Computed properties of CdZrCO (R3m)

The starting structure is that of ScN (Fm-3m), with N replaced by equal parts of C and O and Sc replaced by equal parts of Cd and Zr in one ordered arrangement.

How was it computed?
We optimised the atoms and lattice with plane-wave PBE+D3(BJ) in VASP, keeping the symmetry. We then ran G0W0@PBE (VASP) on the result. For comparison we relaxed it with the machine-learned potential MACE-MPA-0+D3(BJ).

Computing times, on virtual CPUs of a shared server
Method | k-points | One run
PBE+D3(BJ) (VASP) | 10×10×10 | 62 s on 1 CPU
TPSS (VASP) | 10×10×10 | 4.8 min on 1 CPU
HSE06 (VASP) | 5×5×5 | 4.9 min on 4 CPUs
G0W0@PBE (VASP) | 4×4×4 | 8.3 min on 8 CPUs
MACE-MPA-0+D3(BJ) | n/a | under 1 s on 1 CPU
One run is the wall time to compute the 4-atom cell from scratch, at fixed geometry with those k-points, plus any analysis of its bands, orbitals and charges, which differs between methods.

A machine-learned potential finds that this structure, once disturbed, distorts and gains at least 76 meV per atom. The G0W0@PBE k-mesh misses a band edge, which was reached by a step of 0.42 eV along the PBE+D3(BJ) bands. The formation energy's elemental references include diamond-cubic C.

Where are the atoms?
data_CdZrCO
_symmetry_space_group_name_H-M 'R3m'
_symmetry_Int_Tables_number 160
_cell_length_a 3.368
_cell_length_b 3.368
_cell_length_c 16.369
_cell_angle_alpha 90
_cell_angle_beta 90
_cell_angle_gamma 120
loop_
_atom_site_label
_atom_site_fract_x
_atom_site_fract_y
_atom_site_fract_z
C1 0 0 0.2397
O1 0 0 0.7648
Zr1 0 0 0.5066
Cd1 0 0 0.9888

What is known of its stability?
At 0 K, PBE+D3(BJ) finds no imaginary vibration at the zone centre, though MACE-MPA-0+D3(BJ) finds it unstable against strain.

What does the calculation predict?
Method | Band gap (eV) | Formation energy (eV/atom) | Volume per atom (Å³) | Harmonic-mean electron mass (m_e)
PBE+D3(BJ) | 1.52 | −0.931 | 13.40 | 0.507
G0W0@PBE | 1.98 | n/a | n/a | n/a
MACE-MPA-0+D3(BJ) | n/a | −0.944 | 13.17 | n/a

In PBE+D3(BJ) the gap is indirect; the valence edge is mainly C p and O p.